Computed properties of KNaSrCaCl6 (R3)

KNaSrCaCl6 was modelled from KNaSr2Br6 (R3) by replacing 50% of the Sr by Ca in an ordered pattern, then replacing Br by Cl.

The geometry is from HSE06 (VASP, 450 eV cutoff) under symmetry constraints. Values from r2SCAN (VASP) and the machine-learned potential MACE-MPA-0 follow a separate relaxation.

Computing times, on virtual CPUs of a shared Intel Xeon server
Method | k-points | One run
HSE06 (VASP) | 2×2×2 | 4.9 min on 1 CPU
r2SCAN (VASP) | 4×4×4 | 4 min on 1 CPU
rMS-RPBEl (VASP) | 4×4×4 | 5.3 min on 1 CPU
CAM-B3LYP (VASP) | 2×2×2 | 89 s on 4 CPUs
HSE06+BSE (VASP) | 3×3×3 | 17 min on 16 CPUs
MACE-MPA-0 | n/a | under 1 s on 1 CPU
One run is the wall time to compute the 10-atom cell from scratch, at fixed geometry with those k-points, plus any analysis of its bands, orbitals and charges, which differs between methods. Semilocal runs correct the energies, forces and stresses of HSE06 (VASP) and CAM-B3LYP (VASP) for a coarse k-mesh, and a single run's time leaves them out. The time of a method with +BSE in its name includes its semilocal bands and screening, but not the run whose gap it borrows.

The HSE06 k-mesh is coarse, which can put its gap about 0.05 eV off.

Property | Method and value
Band gap (eV) | HSE06 gives 6.72, r2SCAN gives 6.11
Formation energy (eV/atom) | HSE06 gives −2.341, r2SCAN gives −2.505, MACE-MPA-0 gives −2.328
Volume per atom (Å³) | HSE06 gives 30.22, r2SCAN gives 29.66, MACE-MPA-0 gives 30.95
Bulk modulus (GPa) | MACE-MPA-0 gives 22

In HSE06 the gap is direct; the valence edge is mainly Cl p. CAM-B3LYP typically makes a semiconductor's gap 2.5 eV too wide. The hybrid CAM-B3LYP in the program VASP disagrees on the band gap, giving 9.58 eV. Excitons were added by the Bethe-Salpeter equation (HSE06+BSE, in VASP), on PBEsol bands moved rigidly to the gap of HSE06. The equation's k-mesh and limited bands can put its refractive index 5% off, or 10% near the absorption edge. HSE06's gap is often 1 to 3 eV too narrow in a wide-gap crystal, and about 1 eV in a thin film, which puts the excitons too low by as much, and an index up to 15% too high. In HSE06+BSE, the mean refractive index at 589 nm is 1.77.

At 0 K, MACE-MPA-0 finds no imaginary vibration in a supercell of 80 atoms.

The crystal is trigonal (R3). Its primitive cell in JSON:
{"lattice_angstrom": [[3.6852, 2.1276, 6.4247], [-3.6852, 2.1276, 6.4247], [0.0, -4.2552, 6.4247]], "species": ["Na", "K", "Cl", "Cl", "Cl", "Cl", "Cl", "Cl", "Ca", "Sr"], "fractional": [[0.507, 0.507, 0.507], [0.9945, 0.9945, 0.9945], [0.4419, 0.8091, 0.0887], [0.8091, 0.0887, 0.4419], [0.0887, 0.4419, 0.8091], [0.5705, 0.3553, 0.9137], [0.3553, 0.9137, 0.5705], [0.9137, 0.5705, 0.3553], [0.7088, 0.7088, 0.7088], [0.2051, 0.2051, 0.2051]]}